Relaxed structures: CdZn2S3

Biaxial strain was applied to CdZn2S3 in the (001) plane. Positive strain is tensile. Indices refer to the conventional cell of the ordered crystal (I-4m2). The atoms and the rest of the lattice relaxed, so that the only stress is the imposed one.

CdZn2S3 (I-4m2), relaxed in PBE (Quantum ESPRESSO):
{"group": "I-4m2", "cell": {"a": 3.949, "c": 16.964}, "sites": [["Cd", "2a", 0, 0, 0], ["S", "2d", 0, 0.5, 0.75], ["S", "4f", 0, 0.5, 0.0945], ["Zn", "4e", 0, 0, 0.328]]}

CdZn2S3 (I-4m2), -2% biaxial strain in the (001) plane, relaxed in PBE (Quantum ESPRESSO):
{"group": "I-4m2", "cell": {"a": 3.87, "c": 17.366}, "sites": [["Cd", "2a", 0, 0, 0], ["S", "2d", 0, 0.5, 0.75], ["S", "4f", 0, 0.5, 0.0944], ["Zn", "4e", 0, 0, 0.3281]]}

CdZn2S3 (I-4m2), -1% biaxial strain in the (001) plane, relaxed in PBE (Quantum ESPRESSO):
{"group": "I-4m2", "cell": {"a": 3.909, "c": 17.167}, "sites": [["Cd", "2a", 0, 0, 0], ["S", "2d", 0, 0.5, 0.75], ["S", "4f", 0, 0.5, 0.0945], ["Zn", "4e", 0, 0, 0.3281]]}

CdZn2S3 (I-4m2), +1% biaxial strain in the (001) plane, relaxed in PBE (Quantum ESPRESSO):
{"group": "I-4m2", "cell": {"a": 3.988, "c": 16.757}, "sites": [["Cd", "2a", 0, 0, 0], ["S", "2d", 0, 0.5, 0.75], ["S", "4f", 0, 0.5, 0.0946], ["Zn", "4e", 0, 0, 0.3279]]}

CdZn2S3 (I-4m2), +2% biaxial strain in the (001) plane, relaxed in PBE (Quantum ESPRESSO):
{"group": "I-4m2", "cell": {"a": 4.028, "c": 16.547}, "sites": [["Cd", "2a", 0, 0, 0], ["S", "2d", 0, 0.5, 0.75], ["S", "4f", 0, 0.5, 0.0947], ["Zn", "4e", 0, 0, 0.3279]]}

CdZn2S3 (I-4m2), +2% biaxial strain in the (001) plane, other dimensions held, relaxed in PBE (Quantum ESPRESSO):
{"group": "I-4m2", "cell": {"a": 4.028, "c": 16.964}, "sites": [["Cd", "2a", 0, 0, 0], ["S", "2d", 0, 0.5, 0.75], ["S", "4f", 0, 0.5, 0.0945], ["Zn", "4e", 0, 0, 0.328]]}
